Crystal record: Zr3TiO6Se2 (Pm)

The starting structure is that of ZrO2 (P4_2/nmc), with 1/4 of the O replaced by Se and 1/4 of the Zr replaced by Ti in one ordered arrangement.

How was it computed?
r2SCAN: meta-GGA DFT (VASP), gave the structure
G0W0@PBE: many-body GW (VASP), at the r2SCAN geometry

Computing times, on virtual CPUs of a shared server
Method | k-points | One run
r2SCAN (VASP) | 5×7×3 | not given
r2SCAN (GPAW) | 5×7×3 | 6.3 min on 8 CPUs
SCAN (VASP) | 5×7×3 | not given
HSE06 (VASP) | 3×4×2 | not given
G0W0@PBE (VASP) | 2×3×1 | not given
One run is the wall time to compute the 12-atom cell from scratch, at fixed geometry with those k-points, plus any analysis of its bands, orbitals and charges, which differs between methods.

A machine-learned potential finds that this structure, once disturbed, distorts and gains at least 23 meV per atom. The G0W0@PBE k-mesh misses a band edge, which was reached by a step of 0.34 eV along the r2SCAN bands.

Where are the atoms?
data_Zr3TiO6Se2
_symmetry_space_group_name_H-M 'Pm'
_symmetry_Int_Tables_number 6
_cell_length_a 5.796
_cell_length_b 3.535
_cell_length_c 8.895
_cell_angle_alpha 90
_cell_angle_beta 92.16
_cell_angle_gamma 90
loop_
_atom_site_label
_atom_site_fract_x
_atom_site_fract_y
_atom_site_fract_z
O1 0.738 0 0.3521
O2 0.4071 0 0.166
O3 0.3527 0.5 0.9111
O4 0.5632 0 0.7214
O5 0.12 0 0.7425
O6 0.6902 0.5 0.5583
Ti1 0.4189 0.5 0.7028
Se1 0.8711 0.5 0.0506
Se2 0.1923 0.5 0.455
Zr1 0.1969 0 0.9802
Zr2 0.5829 0.5 0.2793
Zr3 0.8667 0 0.5807

What is known of its stability?
At 0 K, the machine-learned potential MACE-MPA-0+D3(BJ) finds it unstable, with imaginary vibration at the zone centre (down to 139i cm⁻¹).

What does the calculation predict?
Property | Method and value
Band gap (eV) | r2SCAN gives 1.22, G0W0@PBE gives 2.48
Formation energy (eV/atom) | r2SCAN gives −2.982
Volume per atom (Å³) | r2SCAN gives 15.18

In r2SCAN the gap is indirect; the valence edge is mainly Se p; the conduction edge is mainly Ti d.